Crystal record: SmFe2Zn (Pnma)

The starting structure is that of CePd2Al (Pnma), with Ce replaced by Sm, Pd replaced by Fe, and Al replaced by Zn.

VASP relaxed the atoms and the lattice in PBE, with PBE PAW potentials (Fe_pv, Zn, Sm_3), a 520 eV cutoff, Gaussian smearing of 0.1 eV and 4×4×5 k-points along the computed cell's own vectors. The spins are collinear and spin–orbit coupling is left out, so no moment has an orbital part. An atom's moment is the part within a sphere round it, so the atoms' moments needn't add up to the cell's. In a test, such moments on V to Ni lay typically 0.2 to 0.4 μB from measured ordered moments. In a test, a search of spin orders like the one below ended with antiparallel spins for three in four known antiferromagnets, and with parallel ones for seven in eight ferromagnets.

Computing times, on virtual CPUs of a shared server
Method | k-points | Work | Runs | Total CPU time
PBE (VASP) | 4×4×5 | 1 cell of 16 atoms, relaxed | 6 | 4.8 h
A total includes any relaxation, mostly from another method's geometry, and further runs for band edges, spin states, other properties or references, whose cells and meshes can differ.

A machine-learned potential finds that the relaxed structure, once disturbed, distorts and gains about 87 meV per atom or more. The 4f electrons of Sm are frozen in the core, as in Sm³⁺, so no computed moment includes theirs. By Hund's rules the free ion has 0.71 μB, from spin and orbit together, and a crystal's field can lower that. The PBE formation energy is against the pure elements, each relaxed by the same method, and has no fitted corrections. In a test on known compounds, such values lay typically 0.05 eV per atom from measured enthalpies, and over 0.18 in one case of ten.

Net spin moment of the 16-atom cell, without the 4f electrons of Sm: PBE gives 16.33 μB
Formation energy: PBE gives 0.081 eV/atom
Volume: PBE gives 17.70 Å³ per atom

In PBE the state given has parallel spins, and no gap or one of under 0.1 eV. Its spins started with sizes of 3 μB on Fe. The crystal was first relaxed from a start with parallel spins, and two other patterns of signs were then tried at that geometry. The first state is the one given. The nearest other had antiparallel spins that cancel, and lay 96 meV per atom of Fe above it. An order that wasn't tried may lie lower. The relaxation kept the symmetry of the atoms and their starting spins. Any distortions of under 0.02 Å were then averaged out.

As the formation energy is positive, the crystal is unstable against its elements in this method.

The crystal is orthorhombic, Pnma (No. 62), with a = 7.517 Å, b = 6.587 Å, c = 5.718 Å. These and the sites are of the conventional cell, and the computed one has 16 atoms.

Element | Site | Position | Spin moment in PBE, without the 4f electrons of Sm (μB)
Fe | 8d | 0.1542, 0.0713, 0.9296 | 2.30
Zn | 4c | 0.1344, 3/4, 0.1621 | −0.06
Sm | 4c | 0.0259, 1/4, 0.3613 | −0.23